Relaxed structures: Ba2SnGeS4

In a sheet of Ba2SnGeS4, every S atom was replaced by Se or Te. Each began in the structure of Ba2SnGeS4, and the atoms and the in-plane lattice relaxed within its symmetry.

A sheet of Ba2SnGeSe4, relaxed in LDA (VASP):
8
Lattice="4.2531 0 0 0 4.6129 0 0 0 22.1326" pbc="T T F"
Se 0 1.206 6.46
Ge 2.127 2.457 7.14
Ba 0 4.219 9.191
Se 2.127 1.881 9.694
Se 0 4.091 12.517
Sn 2.127 2.258 12.688
Se 2.127 2.26 15.642
Ba 0 4.542 15.559

A sheet of Ba2SnGeTe4, relaxed in LDA (VASP):
8
Lattice="4.4934 0 0 0 4.8484 0 0 0 22.7774" pbc="T T F"
Te 0 1.281 6.445
Ge 2.247 2.586 7.357
Ba 0 4.244 9.273
Te 2.247 1.781 10.03
Te 0 4.392 12.829
Sn 2.247 2.438 13.164
Ba 0 0.034 16.08
Te 2.247 2.479 16.317

A sheet of Ba2SnGeSe4, held on the lattice of Ba2SnGeS4, relaxed in LDA (VASP):
8
Lattice="4.1033 0 0 0 4.5015 0 0 0 21.7746" pbc="T T F"
Se 0 1.116 6.065
Ge 2.052 2.419 6.773
Ba 0 4.136 8.852
Se 2.052 1.86 9.394
Se 0 4.059 12.203
Sn 2.052 2.17 12.375
Ba 0 4.418 15.269
Se 2.052 2.182 15.363
